Relaxed structures: La4O

The amount of F in La4O was varied, by putting it in place of one O atom in cells of 40 and 20 atoms. In each cell the atoms and the lattice relaxed.

La4O (Pm-3m), relaxed in r2SCAN (our DFT code):
{"group": "Pm-3m", "cell": {"a": 5.202}, "sites": [["La", "1a", 0, 0, 0], ["La", "3c", 0, 0.5, 0.5], ["O", "1b", 0.5, 0.5, 0.5]]}

La4O (Pm-3m), relaxed in PBEsol (Quantum ESPRESSO):
{"group": "Pm-3m", "cell": {"a": 5.111}, "sites": [["La", "1a", 0, 0, 0], ["La", "3c", 0, 0.5, 0.5], ["O", "1b", 0.5, 0.5, 0.5]]}

La4O (Pm-3m), relaxed in mBEEF (VASP):
{"group": "Pm-3m", "cell": {"a": 5.174}, "sites": [["La", "1a", 0, 0, 0], ["La", "3c", 0, 0.5, 0.5], ["O", "1b", 0.5, 0.5, 0.5]]}

La4O (Pm-3m), relaxed in HSE06 (our DFT code):
{"group": "Pm-3m", "cell": {"a": 5.222}, "sites": [["La", "1a", 0, 0, 0], ["La", "3c", 0, 0.5, 0.5], ["O", "1b", 0.5, 0.5, 0.5]]}

F substituting for O in La4O (Pm-3m), 12.5% F, relaxed in r2SCAN (our DFT code):
{"group": "Pm-3m", "cell": {"a": 10.418}, "sites": [["F", "1a", 0, 0, 0], ["La", "6e", 0, 0, 0.2606], ["La", "6f", 0.25, 0.5, 0.5], ["La", "8g", 0.2487, 0.2487, 0.2487], ["La", "12h", 0, 0.2517, 0.5], ["O", "1b", 0.5, 0.5, 0.5], ["O", "3c", 0, 0.5, 0.5], ["O", "3d", 0, 0, 0.5]]}

F substituting for O in La4O (Pm-3m), 12.5% F, relaxed in PBEsol (Quantum ESPRESSO):
{"group": "Pm-3m", "cell": {"a": 10.24}, "sites": [["F", "1a", 0, 0, 0], ["La", "6e", 0, 0, 0.2596], ["La", "6f", 0.25, 0.5, 0.5], ["La", "8g", 0.2491, 0.2491, 0.2491], ["La", "12h", 0, 0.2515, 0.5], ["O", "1b", 0.5, 0.5, 0.5], ["O", "3c", 0, 0.5, 0.5], ["O", "3d", 0, 0, 0.5]]}

F substituting for O in La4O (Pm-3m), 12.5% F, relaxed in mBEEF (VASP):
{"group": "Pm-3m", "cell": {"a": 10.362}, "sites": [["F", "1a", 0, 0, 0], ["La", "6e", 0, 0, 0.2633], ["La", "6f", 0.2501, 0.5, 0.5], ["La", "8g", 0.2495, 0.2495, 0.2495], ["La", "12h", 0, 0.2526, 0.5], ["O", "1b", 0.5, 0.5, 0.5], ["O", "3c", 0, 0.5, 0.5], ["O", "3d", 0, 0, 0.5]]}

F substituting for O in La4O (Pm-3m), 12.5% F, relaxed in HSE06 (our DFT code):
{"group": "Pm-3m", "cell": {"a": 10.46}, "sites": [["F", "1a", 0, 0, 0], ["La", "6e", 0, 0, 0.2634], ["La", "6f", 0.2502, 0.5, 0.5], ["La", "8g", 0.2492, 0.2492, 0.2492], ["La", "12h", 0, 0.2522, 0.5], ["O", "1b", 0.5, 0.5, 0.5], ["O", "3c", 0, 0.5, 0.5], ["O", "3d", 0, 0, 0.5]]}

F substituting for O in La4O (Pm-3m), 25% F, relaxed in r2SCAN (our DFT code):
{"group": "Im-3m", "cell": {"a": 10.456}, "sites": [["F", "2a", 0, 0, 0], ["La", "8c", 0.25, 0.25, 0.25], ["La", "12d", 0, 0.25, 0.5], ["La", "12e", 0, 0, 0.2613], ["O", "6b", 0, 0, 0.5]]}

F substituting for O in La4O (Pm-3m), 25% F, relaxed in PBEsol (Quantum ESPRESSO):
{"group": "Im-3m", "cell": {"a": 10.264}, "sites": [["F", "2a", 0, 0, 0], ["La", "8c", 0.25, 0.25, 0.25], ["La", "12d", 0, 0.25, 0.5], ["La", "12e", 0, 0, 0.2595], ["O", "6b", 0, 0, 0.5]]}

F substituting for O in La4O (Pm-3m), 25% F, relaxed in PBEsol+D3 (GPAW):
{"group": "Im-3m", "cell": {"a": 10.118}, "sites": [["F", "2a", 0, 0, 0], ["La", "8c", 0.25, 0.25, 0.25], ["La", "12d", 0, 0.25, 0.5], ["La", "12e", 0, 0, 0.2581], ["O", "6b", 0, 0, 0.5]]}

F substituting for O in La4O (Pm-3m), 25% F, relaxed in mBEEF (VASP):
{"group": "Im-3m", "cell": {"a": 10.413}, "sites": [["F", "2a", 0, 0, 0], ["La", "8c", 0.25, 0.25, 0.25], ["La", "12d", 0, 0.25, 0.5], ["La", "12e", 0, 0, 0.2638], ["O", "6b", 0, 0, 0.5]]}

F substituting for O in La4O (Pm-3m), 25% F, relaxed in HSE06 (our DFT code):
{"group": "Im-3m", "cell": {"a": 10.525}, "sites": [["F", "2a", 0, 0, 0], ["La", "8c", 0.25, 0.25, 0.25], ["La", "12d", 0, 0.25, 0.5], ["La", "12e", 0, 0, 0.264], ["O", "6b", 0, 0, 0.5]]}
